MgY4Te5 (I4/m)

The starting structure is a calculated one from the Alexandria database (agm006131508).

The geometry is from r2SCAN (our DFT code, 500 eV cutoff) under symmetry constraints. Single-point runs followed with the hybrid HSE06 (our DFT code). Values from PBEsol (our DFT code) and the machine-learned potential PET-OMat-S follow a separate relaxation.

Computing times, on virtual CPUs of a shared AMD EPYC server
Method | k-points | One run
r2SCAN (our DFT code) | 6×6×6 | 88 s on 1 CPU
r2SCAN (VASP) | 6×6×6 | not given
PBEsol (our DFT code) | 6×6×6 | 52 s on 1 CPU
mBEEF (VASP) | 6×6×6 | not given
r2SCAN+SOC (our DFT code) | 6×6×6 | 2.1 min on 4 CPUs
HSE06 (our DFT code) | 6×6×6 | 2.1 min on 12 CPUs
HISS (our DFT code) | 6×6×6 | 2 min on 12 CPUs
PET-OMat-S | n/a | under 1 s on 1 CPU
One run is the wall time to compute the 10-atom cell from scratch, at fixed geometry with those k-points, plus any analysis of its bands, orbitals and charges, which differs between methods.

HSE06 tends to make a metal's bands too wide and its moments too large, so a GGA is often nearer to measurement. The density of states is a broadened average over interpolated bands, and can be 20% or more from the value at the Fermi level itself.

The crystal is tetragonal, I4/m (No. 87), with a = 9.720 Å, c = 6.100 Å. Its sites are Mg 2a (0, 0, 0); Y 8h (0.184, 0.411, 0); Te 2b (0, 0, 1/2), 8h (0.281, 0.103, 0).

At 0 K, PBEsol finds no imaginary vibration at the zone centre, though PET-OMat-S finds a vibration that is very soft or unstable.

Property | r2SCAN | HSE06 | PBEsol | PET-OMat-S
Formation energy (eV/atom) | −1.412 | n/a | −1.255 | −1.208
Volume per atom (Å³) | 28.82 | n/a | 27.72 | 28.96
Bulk modulus (GPa) | n/a | n/a | 62 | 54
Density of states at E_F (states/eV per atom) | 0.56 | 0.48 | 0.55 | n/a
Shear modulus (GPa) | n/a | n/a | 24 | 20
Debye temperature from elasticity (K) | n/a | n/a | 221 | 202
Highest phonon at Γ (cm⁻¹) | n/a | n/a | 212 | 203

It has no band gap in r2SCAN, and the states at the Fermi level are mainly Y d. It has none in HSE06 or HISS either.